Orthorhombic Sr4SnSiO8 from first principles

This crystal was modelled from Sr2SiO4 (Fddd) by replacing 50% of the Si by Sn in an ordered pattern.

Method
VASP relaxed the cell in r2SCAN, with PBE PAW potentials (O, Si, Sr_sv, Sn_d), a 520 eV cutoff, Gaussian smearing of 0.02 eV. That geometry also served for the hybrid HSE06 (VASP). A copy was also relaxed with PBEsol (VASP).

Computing times, on virtual CPUs of a shared Intel Xeon server
Method | k-points | One run
r2SCAN (VASP) | 5×5×5 | 3.5 min on 4 CPUs
PBEsol (VASP) | 5×5×5 | 5.5 min on 1 CPU
r2SCAN+rVV10 (VASP) | 5×5×5 | 6.9 min on 4 CPUs
mBEEF (VASP) | 5×5×5 | 2.9 min on 6 CPUs
HSE06 (VASP) | 3×3×3 | 7.8 min on 16 CPUs
DD-r2SCANH (VASP) | 3×3×3 | 7.6 min on 16 CPUs
One run is the wall time to compute the 14-atom cell from scratch, at fixed geometry with those k-points, plus any analysis of its bands, orbitals and charges, which differs between methods. One run of DD-r2SCANH (VASP) leaves out the run for its permittivity.

Properties
Property | r2SCAN | HSE06 | PBEsol
Band gap (eV) | 3.28 | 4.36 | 2.67
Formation energy (eV/atom) | −2.893 | n/a | −2.725
Volume per atom (Å³) | 16.52 | n/a | 16.29
Mean static permittivity | n/a | n/a | 10.2
Bulk modulus (GPa) | 84 | n/a | 82
Harmonic-mean electron mass (m_e) | 0.456 | n/a | 0.433

In r2SCAN the gap is indirect; the valence edge is mainly O p; the conduction edge is mainly O p, O s and Sn s. The hybrid DD-r2SCANH in the program VASP disagrees on the band gap, giving 5.87 eV.

Stability
At 0 K, PBEsol finds no imaginary vibration at the zone centre. Its r2SCAN energy of mixing from Sr2SiO4 and Sr2SnO4 in the Fddd structure is +24 meV/atom.

Structure
Orthorhombic, F222 (No. 22), with a = 6.673 Å, b = 10.611 Å, c = 13.061 Å
O 16k (0.356, 0.0978, 0.0667), 16k (0.078, 0.1326, 0.8235)
Sn 4d (1/4, 1/4, 3/4)
Si 4b (0, 0, 1/2)
Sr 8i (1/4, 0.0636, 1/4), 8f (0, 0.1871, 0)

Sr has 6 O at 2.43 to 2.70 Å; Si has 4 O at 1.66 Å; Sn has 4 O at 1.95 Å.